Relaxed structures: AlGa2P3

One point defect at a time was put into AlGa2P3: P vacancy (next to 2 Al and 2 Ga); P vacancy (next to 4 Ga); Al vacancy. The perfect cell has 30 atoms. Its lattice was held, and the atoms relaxed.

A neutral P vacancy (next to 2 Al and 2 Ga) in AlGa2P3 (I-4m2), 30-atom cell, spin-polarized, relaxed in PBEsol (VASP):
29
Lattice="-3.8543 -7.7087 0 7.7087 -3.8543 0 5.7815 1.9272 8.1651" pbc="T T T"
Al 5.782 -5.698 0.002
Al 1.927 -2.01 0.002
Al 1.938 -9.302 0.121
Al 1.917 -6.115 0.121
P -1.929 -7.745 1.348
P 5.784 -7.672 1.348
P 1.921 -4.016 1.343
P 5.788 -3.693 1.343
Ga 0.075 -7.715 2.62
Ga 3.779 -7.702 2.62
Ga 0.005 -3.868 2.734
Ga 3.854 -3.854 2.705
Ga 7.704 -3.84 2.734
P 3.819 -5.79 4.048
P 3.89 -1.919 4.048
P 0.001 -5.818 4.067
P 7.709 -5.782 4.076
P 7.708 -1.89 4.067
Ga 5.755 -5.81 5.42
Ga 9.662 -5.753 5.42
Ga 1.91 -5.761 5.455
Ga 5.799 -1.948 5.455
Ga 9.636 -1.927 5.473
P 5.821 -7.685 6.847
P 9.609 -7.657 6.822
P 5.808 -3.906 6.822
P 9.596 -3.878 6.847
P 5.782 0 6.799
Al 3.854 -3.854 8.153

A neutral P vacancy (next to 4 Ga) in AlGa2P3 (I-4m2), 30-atom cell, relaxed in PBEsol (VASP):
{"group": "I-4", "cell": {"a": 8.619, "c": 16.33}, "sites": [["Al", "2b", 0, 0, 0.5], ["Al", "8g", 0.1042, 0.2974, 0.0022], ["Ga", "4e", 0, 0, 0.1692], ["Ga", "8g", 0.0869, 0.3275, 0.6685], ["Ga", "8g", 0.0953, 0.2971, 0.3324], ["P", "4f", 0, 0.5, 0.0844], ["P", "8g", 0.0934, 0.7986, 0.9151], ["P", "8g", 0.1, 0.7987, 0.5841], ["P", "8g", 0.1145, 0.8036, 0.2518]]}

A neutral Al vacancy in AlGa2P3 (I-4m2), 30-atom cell, spin-polarized, relaxed in PBEsol (VASP):
{"group": "I-4", "cell": {"a": 8.619, "c": 16.33}, "sites": [["Al", "8g", 0.1101, 0.8033, 0.2486], ["Ga", "4f", 0, 0.5, 0.0835], ["Ga", "8g", 0.0952, 0.7962, 0.9148], ["Ga", "8g", 0.0991, 0.795, 0.5855], ["P", "2a", 0, 0, 0], ["P", "4e", 0, 0, 0.3332], ["P", "8g", 0.0906, 0.32, 0.8285], ["P", "8g", 0.0971, 0.297, 0.1666], ["P", "8g", 0.102, 0.2991, 0.4992]]}
